Relaxed structures: NaWO3

In NaWO3, every Na atom was replaced by Li, Cu or Ag. Each began in the structure of NaWO3, and the atoms and the lattice relaxed within its symmetry.

NaWO3 (Pm-3m), unstable to distortion according to a learned potential, relaxed in PBEsol (Quantum ESPRESSO):
{"group": "Pm-3m", "cell": {"a": 3.884}, "sites": [["Na", "1b", 0.5, 0.5, 0.5], ["O", "3d", 0, 0, 0.5], ["W", "1a", 0, 0, 0]]}

LiWO3 (Pm-3m), unstable to distortion according to a learned potential, relaxed in PBEsol (Quantum ESPRESSO):
{"group": "Pm-3m", "cell": {"a": 3.866}, "sites": [["Li", "1b", 0.5, 0.5, 0.5], ["O", "3d", 0, 0, 0.5], ["W", "1a", 0, 0, 0]]}

AgWO3 (Pm-3m), unstable to distortion according to a learned potential, relaxed in PBEsol (Quantum ESPRESSO):
{"group": "Pm-3m", "cell": {"a": 3.895}, "sites": [["Ag", "1b", 0.5, 0.5, 0.5], ["O", "3d", 0, 0, 0.5], ["W", "1a", 0, 0, 0]]}
